Crystal record: Mg3Y3Au2Ga (P-62m)

The starting structure is a calculated one from the Open Quantum Materials Database.

How was it computed?
r2SCAN: meta-GGA DFT (our DFT code), gave the structure
HSE06: hybrid DFT (our DFT code), at the r2SCAN geometry
PBEsol: plane-wave DFT (our DFT code), relaxed for itself
MACE-MPA-0: machine-learned potential, relaxed for itself

Computing times, on virtual CPUs of a shared AMD EPYC server
Method | k-points | One run
r2SCAN (our DFT code) | 5×5×8 | 61 s on 1 CPU
r2SCAN (VASP) | 5×5×8 | not given
PBEsol (our DFT code) | 5×5×8 | 34 s on 1 CPU
r2SCAN+SOC (our DFT code) | 5×5×8 | 52 s on 2 CPUs
r2SCAN-L (VASP) | 5×5×8 | not given
MS-PBEl (VASP) | 5×5×8 | not given
HSE06 (our DFT code) | 5×5×8 | 91 s on 6 CPUs
MACE-MPA-0 | n/a | under 1 s on 1 CPU
One run is the wall time to compute the 9-atom cell from scratch, at fixed geometry with those k-points, plus any analysis of its bands, orbitals and charges, which differs between methods.

HSE06 tends to make a metal's bands too wide and its moments too large, so a GGA is often nearer to measurement. The density of states is a broadened average over interpolated bands, and can be 20% or more from the value at the Fermi level itself.

What does the calculation predict?
Property | r2SCAN | HSE06 | PBEsol | MACE-MPA-0
Formation energy (eV/atom) | −0.671 | n/a | −0.620 | −0.611
Volume per atom (Å³) | 22.68 | n/a | 22.09 | 23.12
Bulk modulus (GPa) | n/a | n/a | n/a | 65
Density of states at E_F (states/eV per atom) | 0.58 | 0.51 | 0.62 | n/a
Highest phonon at Γ (cm⁻¹) | n/a | n/a | 258 | 248

It has no band gap in r2SCAN. It has none in HSE06 either. With 7×7×11 k-points in place of 5×5×8, r2SCAN gives a density of states at E_F of 0.63 states/eV per atom.

What is known of its stability?
At 0 K, MACE-MPA-0 finds no imaginary vibration in a supercell of 18 atoms.

Where are the atoms?
The crystal is hexagonal (P-62m). Its primitive cell in extended XYZ format, in Å:
9
Lattice="7.6519 0 0 -3.8259 6.6267 0 0 0 4.0247" pbc="T T T"
Mg -0.942 1.632 2.012
Mg 1.885 0 2.012
Mg 2.883 4.994 2.012
Ga 0 0 0
Y -2.251 3.9 0
Y 4.503 0 0
Y 1.575 2.727 0
Au 3.826 2.209 2.012
Au 0 4.418 2.012